Relaxed structures: Zr6C3O2

Films of Zr6C3O2 with (110) faces were cut to different thicknesses. Each has the bulk's composition, and bare surfaces. Indices refer to the conventional cell of the ordered crystal (C2/m). The in-plane lattice was held at the bulk's, and all atoms relaxed.

The (110) surface of Zr6C3O2 (C2/m), 4.7 Å film, relaxed in r2SCAN:
11
Lattice="5.6971 0.0002 0 -0.9556 5.6262 0 0 0 16.8831" pbc="T T F"
Zr 1.95 2.122 6.658
C 1.05 0.185 6.949
Zr 4.914 3.805 7.242
O 3.652 1.623 7.828
Zr 1.899 5.121 8.138
C 0.956 3.047 8.442
Zr 0.013 0.972 8.745
O 3.957 4.47 9.055
Zr 2.695 2.288 9.641
C 1.817 0.283 9.934
Zr -0.038 3.971 10.225

The (110) surface of Zr6C3O2 (C2/m), 4.7 Å film, relaxed in PBEsol:
11
Lattice="5.6481 0.0001 0 -0.9475 5.5774 0 0 0 16.8831" pbc="T T F"
Zr 1.909 2.101 6.658
C 1.023 0.175 6.958
Zr 4.852 3.735 7.294
O 3.636 1.623 7.772
Zr 1.887 5.09 8.136
C 0.948 3.02 8.442
Zr 0.008 0.95 8.747
O 3.908 4.418 9.111
Zr 2.691 2.306 9.589
C 1.819 0.288 9.925
Zr -0.014 3.939 10.225

The (110) surface of Zr6C3O2 (C2/m), 9.4 Å film, relaxed in r2SCAN:
22
Lattice="5.6971 0.0002 0 -0.9556 5.6262 0 0 0 21.5722" pbc="T T F"
Zr 1.956 2.108 6.607
C 1.026 0.178 6.93
Zr 4.844 3.808 7.315
O 3.71 1.609 7.67
Zr 1.87 5.155 8.067
C 0.949 3.037 8.36
Zr 0.019 0.969 8.725
O 3.841 4.474 9.18
Zr 2.734 2.405 9.595
C 1.898 0.295 9.965
Zr 0.07 3.888 10.334
Zr 2.798 5.252 11.238
C 1.925 3.218 11.608
Zr 1.089 1.109 11.977
O 4.724 4.666 12.392
Zr 3.804 2.545 12.848
C 2.875 0.477 13.212
Zr 0.998 3.986 13.505
O 0.113 1.905 13.902
Zr 3.721 5.332 14.257
C 2.797 3.336 14.643
Zr 1.868 1.406 14.965

The (110) surface of Zr6C3O2 (C2/m), 9.4 Å film, relaxed in PBEsol:
22
Lattice="5.6481 0.0001 0 -0.9475 5.5774 0 0 0 21.5722" pbc="T T F"
Zr 1.916 2.086 6.636
C 1.008 0.169 6.954
Zr 4.789 3.742 7.373
O 3.679 1.6 7.659
Zr 1.857 5.119 8.099
C 0.937 3.013 8.393
Zr 0.006 0.952 8.746
O 3.8 4.439 9.208
Zr 2.715 2.389 9.601
C 1.88 0.295 9.976
Zr 0.058 3.858 10.351
Zr 2.785 5.203 11.221
C 1.911 3.188 11.596
Zr 1.076 1.094 11.971
O 4.691 4.622 12.365
Zr 3.785 2.531 12.827
C 2.853 0.47 13.179
Zr 0.986 3.941 13.473
O 0.111 1.883 13.913
Zr 3.702 5.319 14.2
C 2.783 3.314 14.618
Zr 1.875 1.398 14.936

The (110) surface of Zr6C3O2 (C2/m), 14.1 Å film, relaxed in r2SCAN:
33
Lattice="5.6971 0.0002 0 -0.9556 5.6262 0 0 0 26.2613" pbc="T T F"
Zr 1.954 2.097 6.586
C 1.027 0.177 6.907
Zr 4.839 3.811 7.307
O 3.708 1.607 7.646
Zr 1.862 5.157 8.054
C 0.942 3.035 8.333
Zr 0.012 0.972 8.711
O 3.846 4.475 9.142
Zr 2.736 2.402 9.582
C 1.899 0.297 9.967
Zr 0.069 3.886 10.329
Zr 2.814 5.234 11.184
C 1.917 3.205 11.577
Zr 1.069 1.104 11.961
O 4.767 4.654 12.33
Zr 3.773 2.578 12.796
C 2.867 0.467 13.131
Zr 1.006 3.983 13.465
O 0.012 1.907 13.931
Zr 3.71 5.456 14.3
C 2.863 3.355 14.684
Zr 1.965 1.326 15.078
Zr 4.71 2.674 15.933
C 3.836 0.638 16.295
Zr 2.043 4.158 16.679
O 0.934 2.086 17.119
Zr -0.93 5.589 17.55
C 3.837 3.526 17.928
Zr 2.918 1.404 18.207
O 1.071 4.953 18.615
Zr -0.06 2.75 18.954
C 4.708 0.758 19.354
Zr 2.826 4.464 19.675

The (110) surface of Zr6C3O2 (C2/m), 14.1 Å film, relaxed in PBEsol:
33
Lattice="5.6481 0.0001 0 -0.9475 5.5774 0 0 0 26.2613" pbc="T T F"
Zr 1.915 2.078 6.632
C 1.009 0.17 6.949
Zr 4.788 3.746 7.381
O 3.679 1.601 7.657
Zr 1.85 5.125 8.104
C 0.934 3.012 8.386
Zr 0.002 0.955 8.751
O 3.806 4.437 9.188
Zr 2.717 2.389 9.606
C 1.881 0.298 9.995
Zr 0.059 3.859 10.36
Zr 2.798 5.188 11.195
C 1.9 3.178 11.586
Zr 1.057 1.093 11.976
O 4.725 4.611 12.337
Zr 3.749 2.559 12.801
C 2.843 0.463 13.131
Zr 0.989 3.945 13.46
O 0.013 1.892 13.924
Zr 3.681 5.41 14.285
C 2.838 3.326 14.675
Zr 1.94 1.315 15.066
Zr 4.68 2.644 15.901
C 3.805 0.628 16.266
Zr 2.021 4.114 16.656
O 0.932 2.066 17.074
Zr -0.912 5.548 17.51
C 3.804 3.492 17.876
Zr 2.888 1.378 18.157
O 1.059 4.903 18.604
Zr -0.05 2.758 18.881
C 4.676 0.756 19.312
Zr 2.823 4.426 19.629
